Relaxed structures: GaB4P4Sb

In GaB4P4Sb, a fraction x of the P atoms was replaced by As. Every composition used one cell of 10 atoms with 4 of these sites, and the atoms and the lattice relaxed.

GaB4P4Sb (I-4), relaxed in HSE06 (VASP):
{"group": "I-4", "cell": {"a": 7.626, "c": 4.865}, "sites": [["B", "8g", 0.1086, 0.7098, 0.033], ["Ga", "2b", 0, 0, 0.5], ["P", "8g", 0.111, 0.2135, 0.2134], ["Sb", "2d", 0, 0.5, 0.75]]}

GaB4P4Sb (I-4), relaxed in PBEsol (VASP):
{"group": "I-4", "cell": {"a": 7.618, "c": 4.861}, "sites": [["B", "8g", 0.1089, 0.7104, 0.034], ["Ga", "2b", 0, 0, 0.5], ["P", "8g", 0.1111, 0.2134, 0.2132], ["Sb", "2d", 0, 0.5, 0.75]]}

GaB4AsP3Sb (P1), relaxed in PBEsol (VASP):
10
Lattice="-3.8527 3.8313 2.4439 3.8538 -3.8449 2.4669 3.8603 3.8524 -2.4652" pbc="T T T"
P 2.213 2.987 -1.406
B 0.903 2.255 -0.125
Ga 3.895 3.802 -0.063
B 5.423 0.806 0.217
P 1.666 0.863 1.046
Sb 0 3.85 1.218
P 4.691 2.205 1.4
B 3.021 1.615 2.293
B -1.649 3.042 2.554
As -0.853 1.615 3.854

GaB4As2P2Sb (P1), relaxed in PBEsol (VASP):
10
Lattice="-3.8792 3.8837 2.4591 3.8941 -3.8962 2.5021 3.8834 3.9005 -2.4788" pbc="T T T"
P 2.228 3.05 -1.412
B 0.873 2.341 -0.174
Ga 3.88 3.817 0.003
B 5.47 0.811 0.225
As 1.668 0.871 1.068
Sb 0.013 3.905 1.231
P 4.744 2.211 1.427
B 3.099 1.665 2.385
B -1.629 3.023 2.526
As -0.857 1.64 3.883

GaB4As3PSb (P1), relaxed in PBEsol (VASP):
10
Lattice="-3.9404 3.9187 2.5154 3.9265 -3.92 2.4956 3.9525 3.9321 -2.5174" pbc="T T T"
As 2.259 3.04 -1.428
B 0.873 2.272 -0.056
B 5.541 0.842 0.097
P 1.699 0.869 1.077
Sb -0.01 3.92 1.253
As 4.795 2.272 1.409
B 3.055 1.571 2.332
Ga 0.038 0.032 2.45
B -1.632 3.154 2.664
As -0.867 1.676 3.935

GaB4As4Sb (I-4), relaxed in PBEsol (VASP):
{"group": "I-4", "cell": {"a": 7.95, "c": 5.062}, "sites": [["As", "8g", 0.1101, 0.2141, 0.2166], ["B", "8g", 0.1057, 0.7033, 0.021], ["Ga", "2b", 0, 0, 0.5], ["Sb", "2d", 0, 0.5, 0.75]]}
